Computed properties of Ge4S2SeTe (I-4m2)

The starting structure is that of GeSe (Fm-3m), with 1/2 of the Se replaced by S and 1/4 of the Se replaced by Te in one ordered arrangement.

We optimised the atoms and lattice with plane-wave PBE in VASP, keeping the symmetry. For comparison we relaxed it with the machine-learned potential MACE-MPA-0 and r2SCAN (VASP).

Computing times, on virtual CPUs of a shared server
Method | k-points | One run
PBE (VASP) | 6×6×6 | 3.2 min on 1 CPU
r2SCAN (VASP) | 6×6×6 | 3.4 min on 1 CPU
MACE-MPA-0 | n/a | under 1 s on 1 CPU
One run is the wall time to compute the 8-atom cell from scratch, at fixed geometry with those k-points, plus any analysis of its bands, orbitals and charges, which differs between methods.

A machine-learned potential finds that this structure, once disturbed, distorts and gains at least 48 meV per atom. The formation energy's elemental references include the S8 molecule.

data_Ge4S2SeTe
_symmetry_space_group_name_H-M 'I-4m2'
_symmetry_Int_Tables_number 119
_cell_length_a 5.677
_cell_length_b 5.677
_cell_length_c 11.248
_cell_angle_alpha 90
_cell_angle_beta 90
_cell_angle_gamma 90
loop_
_atom_site_label
_atom_site_fract_x
_atom_site_fract_y
_atom_site_fract_z
S1 0 0 0
S2 0 0.5 0.25
Ge1 0 0 0.2416
Ge2 0 0.5 0.0144
Se1 0 0 0.5
Te1 0.5 0 0.25

Property | Method and value
Formation energy (eV/atom) | PBE gives −0.120, MACE-MPA-0 gives −0.151, r2SCAN gives −0.056
Volume per atom (Å³) | PBE gives 22.66, MACE-MPA-0 gives 22.61, r2SCAN gives 22.15
Highest TO phonon at Γ (cm⁻¹) | MACE-MPA-0 gives 178

It has no band gap in PBE.

The polar vibrations of monochalcogenides of Ge, Sn or Pb are sensitive to the pseudopotential, the basis and, with a narrow gap or none, the k-mesh. Under one functional, two programs can differ on them by tens of cm⁻¹, and even on whether the cell is stable, so a difference between methods needn't come from the functional. At 0 K, local-orbital LDA in the program CP2K finds it unstable, with imaginary vibration at the zone centre (down to 123i cm⁻¹).